Relaxed structures: Pb2AlTaO6

In Pb2AlTaO6, one Ta atom in 4 was replaced by Nb, Ru or W. All runs used one cell of 40 atoms, in which the atoms and the lattice relaxed.

Nb substituting for Ta in Pb2AlTaO6 (P4/mmm), 1 in 4, relaxed in PBE (VASP):
{"group": "I4/mmm", "cell": {"a": 7.972, "c": 15.806}, "sites": [["Al", "4d", 0, 0.5, 0.25], ["Al", "4e", 0, 0, 0.2504], ["Nb", "2a", 0, 0, 0], ["O", "4e", 0, 0, 0.1264], ["O", "4e", 0, 0, 0.3734], ["O", "8g", 0, 0.5, 0.1267], ["O", "8i", 0, 0.2498, 0], ["O", "8j", 0, 0.2501, 0.5], ["O", "16n", 0, 0.2499, 0.2499], ["Pb", "16m", 0.2494, 0.2494, 0.1418], ["Ta", "2b", 0, 0, 0.5], ["Ta", "4c", 0, 0.5, 0]]}

Ru substituting for Ta in Pb2AlTaO6 (P4/mmm), 1 in 4, spin-polarized, relaxed in PBE (VASP):
{"group": "I4/mmm", "cell": {"a": 7.927, "c": 15.851}, "sites": [["Al", "4d", 0, 0.5, 0.25], ["Al", "4e", 0, 0, 0.2539], ["O", "4e", 0, 0, 0.1241], ["O", "4e", 0, 0, 0.3741], ["O", "8g", 0, 0.5, 0.1268], ["O", "8i", 0, 0.2478, 0], ["O", "8j", 0, 0.2504, 0.5], ["O", "16n", 0, 0.249, 0.2494], ["Pb", "16m", 0.2455, 0.2455, 0.1409], ["Ru", "2a", 0, 0, 0], ["Ta", "2b", 0, 0, 0.5], ["Ta", "4c", 0, 0.5, 0]]}

W substituting for Ta in Pb2AlTaO6 (P4/mmm), 1 in 4, spin-polarized, relaxed in PBE (VASP):
{"group": "I4/mmm", "cell": {"a": 7.971, "c": 15.746}, "sites": [["Al", "4d", 0, 0.5, 0.25], ["Al", "4e", 0, 0, 0.2501], ["O", "4e", 0, 0, 0.1274], ["O", "4e", 0, 0, 0.3772], ["O", "8g", 0, 0.5, 0.1272], ["O", "8i", 0, 0.2494, 0], ["O", "8j", 0, 0.2487, 0.5], ["O", "16n", 0, 0.2488, 0.2508], ["Pb", "16m", 0.2478, 0.2478, 0.141], ["Ta", "2a", 0, 0, 0], ["Ta", "4c", 0, 0.5, 0], ["W", "2b", 0, 0, 0.5]]}
